Computed properties of YScNb2O8 (I-4)

YScNb2O8 was derived from YNbO4 (I41/a) by replacing 50% of the Y by Sc in an ordered pattern.

How was it computed?
Our DFT code relaxed the cell in r2SCAN, with our DFT code's soft PAW datasets, plane waves to 500 eV, Gaussian smearing of 0.02 eV. That geometry also served for the hybrid HSE06 (our DFT code). A copy was also relaxed with PBEsol (our DFT code).

Computing times, on virtual CPUs of a shared AMD EPYC server
Method | k-points | One run
r2SCAN (our DFT code) | 6×6×6 | 77 s on 1 CPU
PBEsol (our DFT code) | 6×6×6 | 49 s on 1 CPU
r2SCAN+D3(BJ)-ATM (our DFT code) | 6×6×6 | 42 s on 1 CPU
HLE17 (VASP) | 6×6×6 | not given
revPBE0 (our DFT code) | 4×4×4 | 2.1 min on 1 CPU
HSE06 (our DFT code) | 4×4×4 | 2.2 min on 1 CPU
HSE06+BSE (VASP) | 6×6×6 | not given
One run is the wall time to compute the 12-atom cell from scratch, at fixed geometry with those k-points, plus any analysis of its bands, orbitals and charges, which differs between methods. The time of a method with +BSE in its name includes its semilocal bands and screening, but not the run whose gap it borrows.

Where are the atoms?
The crystal is tetragonal (I-4). Its primitive cell in fractional coordinates:
a, b, c = 6.466, 6.466, 6.466 Å; α, β, γ = 133.53°, 133.53°, 67.82°
O 0.6597 0.5862 0.4332
O 0.0851 0.6446 0.0537
O 0.3554 0.409 0.4405
O 0.4138 0.847 0.0735
O 0.153 0.2265 0.5668
O 0.591 0.0314 0.9463
O 0.9686 0.9149 0.5595
O 0.7735 0.3403 0.9265
Sc 0.75 0.25 0.5
Y 0 0 0
Nb 0.25 0.75 0.5
Nb 0.5 0.5 0

What does the calculation predict?
Property | r2SCAN | HSE06 | PBEsol
Band gap (eV) | 3.97 | 5.09 | 3.50
Formation energy (eV/atom) | −3.388 | n/a | −3.174
Volume per atom (Å³) | 11.64 | n/a | 11.42
Mean static permittivity | 26.4 | n/a | 30.6

In r2SCAN the gap is indirect; the valence edge is mainly O p; the conduction edge is mainly Nb d. Excitons were added by the Bethe-Salpeter equation (HSE06+BSE, in VASP), on PBEsol bands moved rigidly to the gap of HSE06. In tests, such excitons' binding energies lay up to 35% above those of published calculations. The ions are held still. In a polar crystal their screening weakens the real binding, at times severalfold if it is well under 1 eV. The equation's k-mesh and limited bands can put its refractive index 5% off, or 10% near the absorption edge. HSE06's gap is often 1 to 3 eV too narrow in a wide-gap crystal, and about 1 eV in a thin film, which puts the excitons too low by as much, and an index up to 15% too high. In HSE06+BSE, the lowest direct exciton's binding energy is 0.71 eV, the lowest bright exciton's energy is 4.70 eV and the mean refractive index at 589 nm is 2.29. The binding energy counts from the smallest direct gap, and that exciton is dark or weak.

What is known of its stability?
At 0 K, r2SCAN finds no imaginary vibration at the zone centre, though PBEsol finds it unstable against strain.